ZrMnAu (C2/m)

The starting structure is that of Zr2Au (I4/mmm), with 1/2 of the Zr replaced by Mn in one ordered arrangement.

VASP relaxed the cell in PBEsol, with PBE PAW potentials (Mn_pv, Zr_sv, Au), a 500 eV cutoff, Gaussian smearing of 0.1 eV.

Computing times, on virtual CPUs of a shared server
Method | k-points | One run
PBEsol (VASP) | 13×13×6 | 5.7 min on 16 CPUs
One run is the wall time to compute the 6-atom cell from scratch, at fixed geometry with those k-points, plus any analysis of its bands, orbitals and charges, which differs between methods.

The density of states is a broadened average over interpolated bands, and can be 20% or more from the value at the Fermi level itself. The formation energy's elemental references include antiferromagnetic fcc Mn. Bulk ZrMnAu was computed with parallel spins. At its relaxed geometry under PBEsol, one antiparallel start ends about 60 meV per magnetic atom higher, and no other order was tried.

The crystal is monoclinic (C2/m). Its primitive cell in POSCAR format:
ZrMnAu
1.0
0 0 -3.0309
4.4303 3.192 1.5155
1.7808 -6.3832 0
Mn Zr Au
2 2 2
Direct
0.3357 0.6714 0.4546
0.6643 0.3286 0.5454
0.3365 0.6729 0.8767
0.6635 0.3271 0.1233
0.9668 0.9335 0.263
0.0332 0.0665 0.737

Formation energy (eV/atom): PBEsol gives −0.133
Spin moment per atom (μB): PBEsol gives 0.96
Volume per atom (Å³): PBEsol gives 17.16
Density of states at E_F (states/eV per atom): PBEsol gives 0.81

It has no band gap in PBEsol, and the states at the Fermi level are mainly Mn d and Zr d. The machine-learned potential SevenNet-0 has no result, as it relaxes the parent to another structure.